Computed properties of Rh3Al5 (P-6m2)

This crystal was derived from Ag3Al5 (P-6m2; itself made from Al by substitution) by replacing Ag by Rh.

r2SCAN: meta-GGA DFT (our DFT code), gave the structure
HSE06: hybrid DFT (our DFT code), relaxed for itself
PBEsol: plane-wave DFT (our DFT code), relaxed for itself

Computing times, on virtual CPUs of a shared AMD EPYC server
Method | k-points | One run
r2SCAN (our DFT code) | 14×14×2 | 46 s on 1 CPU
PBEsol (our DFT code) | 14×14×2 | 20 s on 1 CPU
rSCAN (VASP) | 14×14×2 | not given
HSE06 (our DFT code) | 11×11×2 | 47 s on 4 CPUs
One run is the wall time to compute the 8-atom cell from scratch, at fixed geometry with those k-points, plus any analysis of its bands, orbitals and charges, which differs between methods.

The resistivity is only the part that phonons cause in a perfect, ordered crystal, by the Boltzmann equation with harmonic phonons and no thermal expansion. In tests, half of 74 compounds measured 1.1 to 2 times r2SCAN's value, or 1.2 to 2.1 times PBEsol's, in part from their defects. A quarter measured more, carbides often several times as much, and a few about a third less than was computed. The mean over directions is the inverse of the mean conductivity, and is near a polycrystal's value. HSE06 tends to make a metal's bands too wide and its moments too large, so a GGA is often nearer to measurement.

The crystal is hexagonal (P-6m2). Its primitive cell in POSCAR format:
Rh3Al5
1.0
2.9039 0 0
-1.452 2.5149 0
0 0 15.9099
Al Rh
5 3
Direct
0.3333 0.6667 0.8801
0.3333 0.6667 0.1199
0.6667 0.3333 0.5
0.3333 0.6667 0.3579
0.3333 0.6667 0.6421
0.6667 0.3333 0
0.6667 0.3333 0.2401
0.6667 0.3333 0.7599

Property | Method and value
Formation energy (eV/atom) | r2SCAN gives −0.620, HSE06 gives −0.740, PBEsol gives −0.582
Volume per atom (Å³) | r2SCAN gives 14.52, HSE06 gives 14.66, PBEsol gives 14.51
Resistivity from phonons at 300 K (mean over directions), in μΩ cm | r2SCAN gives 12.4, PBEsol gives 12.2
Bulk modulus (GPa) | HSE06 gives 130, PBEsol gives 135

It has no band gap in r2SCAN, and the states at the Fermi level are mainly Rh d and Al p. It has none in HSE06 either.

At 0 K, r2SCAN finds no imaginary vibration in a supercell of 400 atoms.